Relaxed structures: Ag3Sn

A uniaxial stress strained Ag3Sn along [100]. Positive strain is tensile. The atoms and the rest of the lattice relaxed, so that the only stress is the imposed one.

Ag3Sn (Pmmn), +0.75% uniaxial strain along [100], relaxed in PBE (VASP):
{"group": "Pmmn", "origin": 2, "cell": {"a": 4.925, "b": 6.068, "c": 5.212}, "sites": [["Ag", "2b", 0.25, 0.75, 0.6747], ["Ag", "4e", 0.25, 0.5008, 0.1644], ["Sn", "2a", 0.25, 0.25, 0.669]]}

Ag3Sn (Pmmn), +1.5% uniaxial strain along [100], relaxed in PBE (VASP):
{"group": "Pmmn", "origin": 2, "cell": {"a": 4.962, "b": 6.047, "c": 5.202}, "sites": [["Ag", "2b", 0.25, 0.75, 0.6745], ["Ag", "4e", 0.25, 0.5008, 0.1644], ["Sn", "2a", 0.25, 0.25, 0.6687]]}

Ag3Sn (Pmmn), +2.25% uniaxial strain along [100], relaxed in PBE (VASP):
{"group": "Pmmn", "origin": 2, "cell": {"a": 4.999, "b": 6.03, "c": 5.193}, "sites": [["Ag", "2b", 0.25, 0.75, 0.6743], ["Ag", "4e", 0.25, 0.5008, 0.1643], ["Sn", "2a", 0.25, 0.25, 0.6684]]}

Ag3Sn (Pmmn), +2.25% uniaxial strain along [100], other dimensions held, relaxed in PBE (VASP):
{"group": "Pmmn", "origin": 2, "cell": {"a": 4.999, "b": 6.089, "c": 5.22}, "sites": [["Ag", "2b", 0.25, 0.75, 0.6747], ["Ag", "4e", 0.25, 0.5008, 0.1642], ["Sn", "2a", 0.25, 0.25, 0.6688]]}
